MnAl2B6 (C2/m)

This crystal was modelled from FeAl2B6 (C2/m; itself made from AlB2 by substitution) by replacing Fe by Mn.

Method
The geometry is from PBEsol (GPAW, 600 eV cutoff) under symmetry constraints. Values from the machine-learned potential MACE-MPA-0 follow a separate relaxation.

Computing times, on virtual CPUs of a shared server
Method | k-points | One run
PBEsol (GPAW) | 11×11×5 | 4.9 min on 8 CPUs
MACE-MPA-0 | n/a | 1.2 s on 1 CPU
One run is the wall time to compute the 9-atom cell from scratch, at fixed geometry with those k-points, plus any analysis of its bands, orbitals and charges, which differs between methods.

The density of states is a broadened average over interpolated bands, and can be 20% or more from the value at the Fermi level itself. The formation energy's elemental references include antiferromagnetic fcc Mn. The spins were started parallel, and another order may lie lower.

Structure
data_MnAl2B6
_symmetry_space_group_name_H-M 'C2/m'
_symmetry_Int_Tables_number 12
_cell_length_a 8.047
_cell_length_b 2.965
_cell_length_c 6.144
_cell_angle_alpha 90
_cell_angle_beta 96.49
_cell_angle_gamma 90
loop_
_atom_site_label
_atom_site_fract_x
_atom_site_fract_y
_atom_site_fract_z
B1 0.0571 0 0.3885
B2 0.6115 0 0.2747
B3 0.7222 0 0.056
Al1 0.3341 0 0.3258
Mn1 0 0 0

Properties
Formation energy (eV/atom): PBEsol gives −0.115, MACE-MPA-0 gives −0.130
Spin moment per atom (μB): PBEsol gives 0.20
Volume per atom (Å³): PBEsol gives 8.09, MACE-MPA-0 gives 8.06
Bulk modulus (GPa): MACE-MPA-0 gives 246
Density of states at E_F (states/eV per atom): PBEsol gives 0.29

It has no band gap in PBEsol, and the states at the Fermi level are mainly Mn d.

Stability
At 0 K, MACE-MPA-0 finds no imaginary vibration in a supercell of 72 atoms.